Relaxed structures: In2Ga5P5Sb2

Hydrostatic pressure was applied to In2Ga5P5Sb2. The atoms and the lattice relaxed at each pressure.

In2Ga5P5Sb2 (R3m), relaxed in SG4 (VASP):
{"group": "R3m", "cell": {"a": 4.063, "c": 69.824}, "sites": [["Ga", "3a", 0, 0, 0.1475], ["Ga", "3a", 0, 0, 0.2836], ["Ga", "3a", 0, 0, 0.7125], ["Ga", "3a", 0, 0, 0.8575], ["Ga", "3a", 0, 0, 0.9935], ["In", "3a", 0, 0, 0.4343], ["In", "3a", 0, 0, 0.5704], ["P", "3a", 0, 0, 0.1137], ["P", "3a", 0, 0, 0.25], ["P", "3a", 0, 0, 0.534], ["P", "3a", 0, 0, 0.8237], ["P", "3a", 0, 0, 0.9601], ["Sb", "3a", 0, 0, 0.394], ["Sb", "3a", 0, 0, 0.6751]]}

In2Ga5P5Sb2 (R3m), at 0.5 GPa, relaxed in r2SCAN (VASP):
{"group": "R3m", "cell": {"a": 4.076, "c": 70.027}, "sites": [["Ga", "3a", 0, 0, 0.006], ["Ga", "3a", 0, 0, 0.1426], ["Ga", "3a", 0, 0, 0.2875], ["Ga", "3a", 0, 0, 0.7163], ["Ga", "3a", 0, 0, 0.8529], ["In", "3a", 0, 0, 0.4294], ["In", "3a", 0, 0, 0.5661], ["P", "3a", 0, 0, 0.0395], ["P", "3a", 0, 0, 0.1763], ["P", "3a", 0, 0, 0.4658], ["P", "3a", 0, 0, 0.7498], ["P", "3a", 0, 0, 0.8866], ["Sb", "3a", 0, 0, 0.3248], ["Sb", "3a", 0, 0, 0.6063]]}

In2Ga5P5Sb2 (R3m), at 0.5 GPa, relaxed in PBEsol (VASP):
{"group": "R3m", "cell": {"a": 4.061, "c": 69.763}, "sites": [["Ga", "3a", 0, 0, 0.1474], ["Ga", "3a", 0, 0, 0.2836], ["Ga", "3a", 0, 0, 0.7125], ["Ga", "3a", 0, 0, 0.8575], ["Ga", "3a", 0, 0, 0.9937], ["In", "3a", 0, 0, 0.4342], ["In", "3a", 0, 0, 0.5704], ["P", "3a", 0, 0, 0.1136], ["P", "3a", 0, 0, 0.25], ["P", "3a", 0, 0, 0.5341], ["P", "3a", 0, 0, 0.8237], ["P", "3a", 0, 0, 0.9602], ["Sb", "3a", 0, 0, 0.3939], ["Sb", "3a", 0, 0, 0.6752]]}

In2Ga5P5Sb2 (R3m), at 0.5 GPa, relaxed in SG4 (VASP):
{"group": "R3m", "cell": {"a": 4.053, "c": 69.664}, "sites": [["Ga", "3a", 0, 0, 0.1475], ["Ga", "3a", 0, 0, 0.2836], ["Ga", "3a", 0, 0, 0.7125], ["Ga", "3a", 0, 0, 0.8575], ["Ga", "3a", 0, 0, 0.9935], ["In", "3a", 0, 0, 0.4342], ["In", "3a", 0, 0, 0.5704], ["P", "3a", 0, 0, 0.1137], ["P", "3a", 0, 0, 0.25], ["P", "3a", 0, 0, 0.534], ["P", "3a", 0, 0, 0.8237], ["P", "3a", 0, 0, 0.9601], ["Sb", "3a", 0, 0, 0.394], ["Sb", "3a", 0, 0, 0.6752]]}

In2Ga5P5Sb2 (R3m), at 1 GPa, relaxed in r2SCAN (VASP):
{"group": "R3m", "cell": {"a": 4.066, "c": 69.88}, "sites": [["Ga", "3a", 0, 0, 0.1471], ["Ga", "3a", 0, 0, 0.2837], ["Ga", "3a", 0, 0, 0.7125], ["Ga", "3a", 0, 0, 0.8574], ["Ga", "3a", 0, 0, 0.994], ["In", "3a", 0, 0, 0.4339], ["In", "3a", 0, 0, 0.5706], ["P", "3a", 0, 0, 0.1134], ["P", "3a", 0, 0, 0.2502], ["P", "3a", 0, 0, 0.5341], ["P", "3a", 0, 0, 0.8237], ["P", "3a", 0, 0, 0.9605], ["Sb", "3a", 0, 0, 0.3937], ["Sb", "3a", 0, 0, 0.6752]]}

In2Ga5P5Sb2 (R3m), at 1 GPa, relaxed in PBEsol (VASP):
{"group": "R3m", "cell": {"a": 4.052, "c": 69.618}, "sites": [["Ga", "3a", 0, 0, 0.1474], ["Ga", "3a", 0, 0, 0.2836], ["Ga", "3a", 0, 0, 0.7125], ["Ga", "3a", 0, 0, 0.8575], ["Ga", "3a", 0, 0, 0.9936], ["In", "3a", 0, 0, 0.4341], ["In", "3a", 0, 0, 0.5704], ["P", "3a", 0, 0, 0.1136], ["P", "3a", 0, 0, 0.25], ["P", "3a", 0, 0, 0.5341], ["P", "3a", 0, 0, 0.8237], ["P", "3a", 0, 0, 0.9602], ["Sb", "3a", 0, 0, 0.394], ["Sb", "3a", 0, 0, 0.6752]]}

In2Ga5P5Sb2 (R3m), at 1 GPa, relaxed in SG4 (VASP):
{"group": "R3m", "cell": {"a": 4.043, "c": 69.509}, "sites": [["Ga", "3a", 0, 0, 0.1475], ["Ga", "3a", 0, 0, 0.2836], ["Ga", "3a", 0, 0, 0.7125], ["Ga", "3a", 0, 0, 0.8575], ["Ga", "3a", 0, 0, 0.9935], ["In", "3a", 0, 0, 0.4342], ["In", "3a", 0, 0, 0.5704], ["P", "3a", 0, 0, 0.1137], ["P", "3a", 0, 0, 0.25], ["P", "3a", 0, 0, 0.534], ["P", "3a", 0, 0, 0.8237], ["P", "3a", 0, 0, 0.9601], ["Sb", "3a", 0, 0, 0.394], ["Sb", "3a", 0, 0, 0.6752]]}

In2Ga5P5Sb2 (R3m), at 1.5 GPa, relaxed in r2SCAN (VASP):
{"group": "R3m", "cell": {"a": 4.056, "c": 69.725}, "sites": [["Ga", "3a", 0, 0, 0.147], ["Ga", "3a", 0, 0, 0.2838], ["Ga", "3a", 0, 0, 0.7126], ["Ga", "3a", 0, 0, 0.8574], ["Ga", "3a", 0, 0, 0.994], ["In", "3a", 0, 0, 0.4338], ["In", "3a", 0, 0, 0.5706], ["P", "3a", 0, 0, 0.1134], ["P", "3a", 0, 0, 0.2502], ["P", "3a", 0, 0, 0.5341], ["P", "3a", 0, 0, 0.8237], ["P", "3a", 0, 0, 0.9605], ["Sb", "3a", 0, 0, 0.3937], ["Sb", "3a", 0, 0, 0.6752]]}

In2Ga5P5Sb2 (R3m), at 1.5 GPa, relaxed in PBEsol (VASP):
{"group": "R3m", "cell": {"a": 4.043, "c": 69.466}, "sites": [["Ga", "3a", 0, 0, 0.0064], ["Ga", "3a", 0, 0, 0.1425], ["Ga", "3a", 0, 0, 0.2875], ["Ga", "3a", 0, 0, 0.7163], ["Ga", "3a", 0, 0, 0.8526], ["In", "3a", 0, 0, 0.4296], ["In", "3a", 0, 0, 0.5659], ["P", "3a", 0, 0, 0.0398], ["P", "3a", 0, 0, 0.1763], ["P", "3a", 0, 0, 0.466], ["P", "3a", 0, 0, 0.75], ["P", "3a", 0, 0, 0.8864], ["Sb", "3a", 0, 0, 0.3248], ["Sb", "3a", 0, 0, 0.606]]}

In2Ga5P5Sb2 (R3m), at 1.5 GPa, relaxed in SG4 (VASP):
{"group": "R3m", "cell": {"a": 4.033, "c": 69.364}, "sites": [["Ga", "3a", 0, 0, 0.1475], ["Ga", "3a", 0, 0, 0.2836], ["Ga", "3a", 0, 0, 0.7125], ["Ga", "3a", 0, 0, 0.8576], ["Ga", "3a", 0, 0, 0.9935], ["In", "3a", 0, 0, 0.4342], ["In", "3a", 0, 0, 0.5704], ["P", "3a", 0, 0, 0.1137], ["P", "3a", 0, 0, 0.25], ["P", "3a", 0, 0, 0.534], ["P", "3a", 0, 0, 0.8237], ["P", "3a", 0, 0, 0.96], ["Sb", "3a", 0, 0, 0.3941], ["Sb", "3a", 0, 0, 0.6752]]}
